Computed properties of Sc2InBN4 (R-3m)

This crystal was derived from Sc2InAlN4 (R-3m; itself made from ScN by substitution) by replacing Al by B.

We optimised the atoms and lattice with plane-wave PBEsol in our DFT code, keeping the symmetry. We then ran the hybrid HSE03 (our DFT code) and r2SCAN (VASP) on the result. For comparison we relaxed it with the machine-learned potential PET-OMAD-S.

Computing times, on virtual CPUs of a shared Intel Xeon (Granite Rapids) server
Method | k-points | One run
PBEsol (our DFT code) | 10×10×10 | 41 s on 1 CPU
r2SCAN (VASP) | 10×10×10 | not given
HSE03 (our DFT code) | 6×6×6 | 2 min on 2 CPUs
PET-OMAD-S | n/a | under 1 s on 1 CPU
One run is the wall time to compute the 8-atom cell from scratch, at fixed geometry with those k-points, plus any analysis of its bands, orbitals and charges, which differs between methods.

A machine-learned potential finds that this structure, once disturbed, distorts and gains at least 657 meV per atom. In PBEsol, the valence edge lies off the points of symmetry and was only roughly located, which at times puts the hole mass 10% or more off.

Trigonal, R-3m (No. 166, hexagonal axes), with a = 3.091 Å, c = 29.160 Å
N 6c (0, 0, 0.3814), 6c (0, 0, 0.1346)
B 3b (0, 0, 1/2)
Sc 6c (0, 0, 0.2417)
In 3a (0, 0, 0)

Sc has 6 N at 2.18 to 2.19 Å; In has 6 N at 2.27 Å; B has 6 N at 2.02 Å.

Property | Method and value
Band gap (eV) | PBEsol gives 1.17, HSE03 gives 2.24, r2SCAN gives 1.66
Formation energy (eV/atom) | PBEsol gives −0.555, PET-OMAD-S gives −0.580
Volume per atom (Å³) | PBEsol gives 10.06, PET-OMAD-S gives 10.05
Harmonic-mean electron mass (m_e) | PBEsol gives 0.591, r2SCAN gives 0.614
Harmonic-mean hole mass (m_e) | PBEsol gives 0.71, r2SCAN gives 0.74
Mean electronic permittivity | PBEsol gives 10.21
Highest TO phonon at Γ (cm⁻¹) | PBEsol gives 719, PET-OMAD-S gives 688

In PBEsol the gap is indirect; the valence edge is mainly N p; the conduction edge is mainly Sc d.

At 0 K, PBEsol finds it unstable against strain.